Computed properties of Al2NTe (R-3m)

Al2NTe was modelled from In2NTe (R-3m; itself made from InTe by substitution) by replacing In by Al.

Method
We optimised the atoms and lattice with plane-wave PBE in VASP, keeping the symmetry. For comparison we relaxed it with the machine-learned potential PET-OMat-S.

Computing times, on virtual CPUs of a shared server
Method | k-points | One run
PBE (VASP) | 11×11×11 | 2.3 min on 1 CPU
PET-OMat-S | n/a | under 1 s on 1 CPU
One run is the wall time to compute the 4-atom cell from scratch, at fixed geometry with those k-points, plus any analysis of its bands, orbitals and charges, which differs between methods.

A machine-learned potential finds that this structure, once disturbed, distorts and gains at least 425 meV per atom. The density of states is a broadened average over interpolated bands, and can be 20% or more from the value at the Fermi level itself. The Fermi velocity is from interpolated bands, which at times puts it 10 to 20% too low.

Structure
{"space_group": "R-3m (No. 166, hexagonal axes)", "abc_angstrom": [3.48, 3.48, 18.23], "angles": [90, 90, 120], "sites": [["N", "3a", 0, 0, 0], ["Al", "6c", 0, 0, 0.2748], ["Te", "3b", 0, 0, 0.5]]}

Properties
Formation energy (eV/atom): PBE gives 0.003, PET-OMat-S gives −0.054
Volume per atom (Å³): PBE gives 15.93, PET-OMat-S gives 15.75
Density of states at E_F (states/eV per atom): PBE gives 0.32
Mean Fermi velocity (10⁵ m/s): PBE gives 7.8

It has no band gap in PBE.

Stability
At 0 K, PET-OMat-S finds it unstable against strain.